Relaxed structures: Ba2SrPd9

One point defect at a time was put into Ba2SrPd9: Ba vacancy; Sr interstitial; Pd interstitial. The perfect cell has 36 atoms. Its lattice was held, and the atoms relaxed.

Ba2SrPd9 (C2/m), relaxed in r2SCAN:
{"group": "C2/m", "cell": {"a": 9.562, "b": 5.521, "c": 9.654, "beta": 109.28}, "sites": [["Ba", "4i", 0.1394, 0, 0.4182], ["Pd", "2d", 0, 0.5, 0.5], ["Pd", "4i", 0.0812, 0.5, 0.2437], ["Pd", "4i", 0.1673, 0.5, 0.0024], ["Pd", "8j", 0.1689, 0.2499, 0.7564], ["Sr", "2a", 0, 0, 0]]}

Ba2SrPd9 (started in C2/m), relaxed in PBEsol (doubtful: it relaxed to a cell whose proportions differ from the given one's by over 8%):
{"group": "R-3m", "cell": {"a": 5.458, "c": 27.009}, "sites": [["Ba", "6c", 0, 0, 0.1399], ["Pd", "3b", 0, 0, 0.5], ["Pd", "6c", 0, 0, 0.3326], ["Pd", "18h", 0.0004, 0.5002, 0.9185], ["Sr", "3a", 0, 0, 0]]}

A neutral Ba vacancy in Ba2SrPd9 (C2/m), 36-atom cell, relaxed in r2SCAN:
35
Lattice="-8.281 -4.7811 0 8.281 -4.7811 0 2.7603 1.5937 9.1129" pbc="T T T"
Pd -2.717 -7.913 0.024
Pd -5.626 -3.248 0.031
Pd 0.07 -3.178 0.024
Pd -2.741 -1.583 0.014
Sr -0.028 -0.016 0.301
Pd -1.367 -7.166 2.241
Pd 0.009 -4.775 2.192
Pd 5.524 -4.78 2.221
Pd -4.173 -2.409 2.18
Pd -1.378 -2.388 2.221
Pd 1.392 -2.382 2.241
Pd 4.151 -2.386 2.192
Pd 1.352 -7.188 2.255
Pd -5.549 -4.797 2.255
Ba -2.763 -4.777 3.852
Ba 2.762 -4.785 3.852
Pd -2.851 -1.646 4.53
Pd 0 -6.269 4.557
Pd 2.852 -1.647 4.557
Ba 5.848 -3.38 5.123
Ba -0.003 -2.807 5.123
Ba -5.817 -3.359 5.198
Pd 4.098 -5.624 6.86
Pd -1.357 -5.509 6.884
Pd 1.359 -5.499 6.864
Pd -2.822 -3.201 6.86
Pd 2.831 -3.202 6.884
Pd 4.198 -0.855 6.864
Pd 8.273 -3.155 6.973
Pd -1.413 -0.816 6.994
Pd 1.404 -0.82 6.973
Pd -2.789 -4.758 9.081
Pd 2.766 -4.817 9.081
Sr 0.002 -3.163 9.074
Sr 5.543 -3.198 9.074

A neutral Ba vacancy in Ba2SrPd9 (C2/m), 36-atom cell, relaxed in PBEsol (doubtful: it relaxed to a cell whose proportions differ from the given one's by over 8%):
35
Lattice="-8.1865 -4.7265 0 8.1865 -4.7265 0 2.7288 1.5755 9.0029" pbc="T T T"
Pd -2.696 -7.838 0.023
Pd -5.536 -3.196 0.028
Pd 0.051 -3.142 0.023
Pd -2.715 -1.568 0.008
Sr -0.021 -0.012 0.263
Pd -1.353 -7.088 2.22
Pd 1.342 -7.105 2.23
Pd -5.482 -4.738 2.23
Pd 0.007 -4.72 2.18
Pd 5.464 -4.726 2.205
Pd -4.118 -2.378 2.172
Pd -1.36 -2.358 2.205
Pd 1.371 -2.354 2.22
Pd 4.103 -2.361 2.18
Ba -2.731 -4.723 3.812
Ba 2.731 -4.73 3.812
Pd 0 -6.219 4.502
Pd -2.8 -1.616 4.483
Pd 2.801 -1.617 4.502
Ba -5.719 -3.302 5.127
Ba 5.741 -3.316 5.069
Ba -0.002 -2.823 5.069
Pd 4.056 -5.554 6.777
Pd -1.346 -5.457 6.796
Pd 1.347 -5.449 6.78
Pd -2.782 -3.164 6.777
Pd 2.788 -3.164 6.796
Pd 4.141 -0.836 6.78
Pd 8.181 -3.126 6.863
Pd -1.39 -0.803 6.878
Pd 1.383 -0.805 6.863
Pd 2.733 -4.753 8.976
Pd -2.75 -4.71 8.976
Sr 5.475 -3.159 8.972
Sr 0.002 -3.132 8.972

A neutral Sr interstitial in Ba2SrPd9 (C2/m), 36-atom cell, relaxed in r2SCAN:
{"group": "C2/m", "cell": {"a": 9.562, "b": 16.562, "c": 9.654, "beta": 109.28}, "sites": [["Ba", "4i", 0.171, 0, 0.4842], ["Ba", "8j", 0.1341, 0.3288, 0.4155], ["Pd", "2d", 0, 0.5, 0.5], ["Pd", "4h", 0, 0.1666, 0.5], ["Pd", "4i", 0.0714, 0.5, 0.2184], ["Pd", "4i", 0.2, 0.5, 0.999], ["Pd", "8j", 0.0854, 0.1692, 0.2547], ["Pd", "8j", 0.1527, 0.1544, 0.0038], ["Pd", "8j", 0.1595, 0.4145, 0.7446], ["Pd", "8j", 0.1734, 0.2503, 0.7708], ["Pd", "8j", 0.1735, 0.0872, 0.7532], ["Sr", "4g", 0, 0.3337, 0], ["Sr", "4i", 0.0512, 0, 0.1531]]}

A neutral Sr interstitial in Ba2SrPd9 (C2/m), 36-atom cell, relaxed in PBEsol (doubtful: it relaxed to a cell whose proportions differ from the given one's by over 8%):
{"group": "C2/m", "cell": {"a": 9.453, "b": 16.373, "c": 9.538, "beta": 109.29}, "sites": [["Ba", "4i", 0.1691, 0, 0.9813], ["Ba", "8j", 0.1354, 0.3295, 0.9174], ["Pd", "2b", 0, 0.5, 0], ["Pd", "4g", 0, 0.1674, 0], ["Pd", "4i", 0.072, 0.5, 0.7198], ["Pd", "4i", 0.1989, 0.5, 0.4994], ["Pd", "8j", 0.0858, 0.1696, 0.7549], ["Pd", "8j", 0.1535, 0.155, 0.5035], ["Pd", "8j", 0.1594, 0.4144, 0.2445], ["Pd", "8j", 0.1727, 0.2502, 0.2697], ["Pd", "8j", 0.1729, 0.087, 0.2518], ["Sr", "4h", 0, 0.3337, 0.5], ["Sr", "4i", 0.0509, 0, 0.6521]]}

A neutral Pd interstitial in Ba2SrPd9 (C2/m), 36-atom cell, relaxed in r2SCAN:
37
Lattice="-8.281 -4.7811 0 8.281 -4.7811 0 2.7603 1.5937 9.1129" pbc="T T T"
Sr -2.772 -4.811 0.968
Pd 1.385 -2.41 1.972
Pd 1.375 -7.196 2.055
Pd 5.517 -4.807 2.055
Pd 0.043 -4.823 2.227
Pd -1.375 -2.367 2.227
Pd -1.376 -7.224 2.271
Pd 4.117 -7.176 2.271
Pd -5.567 -4.802 2.273
Pd 4.119 -2.455 2.273
Ba 2.806 -4.831 3.751
Ba 8.281 -4.751 3.751
Ba -2.801 -4.827 4.155
Pd 0.018 -6.427 4.526
Pd 5.504 -6.368 4.526
Pd 2.778 -1.606 4.535
Ba 0.065 -3.173 4.839
Ba 2.716 -7.963 5.279
Ba 5.523 -3.263 5.279
Pd -1.367 -5.611 6.828
Pd 1.383 -5.598 6.804
Pd -2.763 -3.193 6.828
Pd 2.776 -3.214 6.8
Pd -1.376 -0.819 6.804
Pd 1.385 -0.804 6.8
Pd 4.137 -5.604 6.962
Pd 8.277 -3.212 6.962
Pd 4.14 -0.82 7.014
Pd 0.006 -3.207 7.508
Pd 0.01 -6.194 9.111
Pd -2.533 -4.673 9.066
Pd 2.569 -4.714 9.052
Sr 5.514 -3.204 9.055
Pd 2.526 -1.752 9.083
Pd -2.579 -1.71 9.111
Pd -0.018 -0.233 9.052
Sr 2.762 1.562 9.055

A neutral Pd interstitial in Ba2SrPd9 (C2/m), 36-atom cell, relaxed in PBEsol (doubtful: it relaxed to a cell whose proportions differ from the given one's by over 8%):
37
Lattice="-8.1865 -4.7265 0 8.1865 -4.7265 0 2.7288 1.5755 9.0029" pbc="T T T"
Sr -2.74 -4.756 0.992
Pd 1.357 -7.115 2.033
Pd 5.452 -4.754 2.033
Pd 1.369 -2.383 1.954
Pd -1.359 -7.149 2.249
Pd 4.064 -7.089 2.249
Pd 0.043 -4.766 2.211
Pd -5.506 -4.745 2.249
Pd 4.072 -2.43 2.249
Pd -1.357 -2.34 2.211
Ba 2.766 -4.771 3.721
Ba 8.187 -4.706 3.721
Ba -2.767 -4.771 4.11
Pd 0.022 -6.363 4.469
Pd 5.436 -6.287 4.469
Pd 2.745 -1.589 4.477
Ba 0.056 -3.141 4.787
Ba 2.691 -7.875 5.194
Ba 5.46 -3.219 5.194
Pd -1.349 -5.543 6.735
Pd 1.369 -5.533 6.711
Pd -2.727 -3.157 6.735
Pd 2.742 -3.177 6.708
Pd -1.359 -0.809 6.711
Pd 1.368 -0.797 6.708
Pd 4.092 -5.537 6.869
Pd 8.186 -3.175 6.869
Pd 4.094 -0.81 6.922
Pd 0.011 -3.167 7.445
Pd 2.536 -4.656 8.943
Sr 5.451 -3.167 8.942
Pd -0.016 -0.236 8.943
Sr 2.731 1.543 8.942
Pd 0.011 -6.118 8.997
Pd -2.499 -4.616 8.955
Pd -2.544 -1.692 8.997
Pd 2.49 -1.736 8.972
